Cubic Ir4Sn7Pb from first principles

Ir4Sn7Pb was built from IrSn2 (Fm-3m) by replacing 12.5% of the Sn by Pb in an ordered pattern.

Structure relaxed by r2SCAN in a DFT program. Relaxed separately: the hybrid HSE06, PBEsol and the machine-learned potential PET-MAD-S 1.6.

Computing times, on virtual CPUs of a shared AMD EPYC server
Method | k-points | One run
r2SCAN | 5×5×5 | 76 s on 1 CPU
PBEsol | 5×5×5 | 36 s on 1 CPU
HSE06 | 5×5×5 | 47 s on 8 CPUs
PET-MAD-S 1.6 | n/a | under 1 s on 1 CPU
One run is the wall time to compute the 12-atom cell from scratch, at fixed geometry with those k-points, plus any analysis of its bands, orbitals and charges, which differs between methods.

The crystal is cubic (P-43m). Its primitive cell in POSCAR format:
Ir4Sn7Pb
1.0
0 0 6.4032
6.4032 0 0
0 6.4032 0
Pb Sn Ir
1 7 4
Direct
0.25 0.25 0.25
0.25 0.75 0.75
0.75 0.25 0.75
0.75 0.75 0.25
0.75 0.75 0.75
0.75 0.25 0.25
0.25 0.75 0.25
0.25 0.25 0.75
0.9928 0.9928 0.9928
0.9928 0.5072 0.5072
0.5072 0.9928 0.5072
0.5072 0.5072 0.9928

Property | Method and value
Formation energy (eV/atom) | r2SCAN gives −0.241, HSE06 gives −0.312, PBEsol gives −0.243, PET-MAD-S 1.6 gives −0.238
Volume per atom (Å³) | r2SCAN gives 21.88, HSE06 gives 21.65, PBEsol gives 21.64, PET-MAD-S 1.6 gives 21.92
Bulk modulus (GPa) | HSE06 gives 129, PBEsol gives 122, PET-MAD-S 1.6 gives 105
Shear modulus (GPa) | HSE06 gives 40, PBEsol gives 38, PET-MAD-S 1.6 gives 33
Debye temperature from elasticity (K) | HSE06 gives 225, PBEsol gives 217, PET-MAD-S 1.6 gives 205

It has no band gap in r2SCAN. It has none in HSE06 either.

At 0 K, r2SCAN finds no imaginary vibration at the zone centre. Its r2SCAN energy of mixing from IrSn2 and IrPb2 in the Fm-3m structure is +7 meV/atom.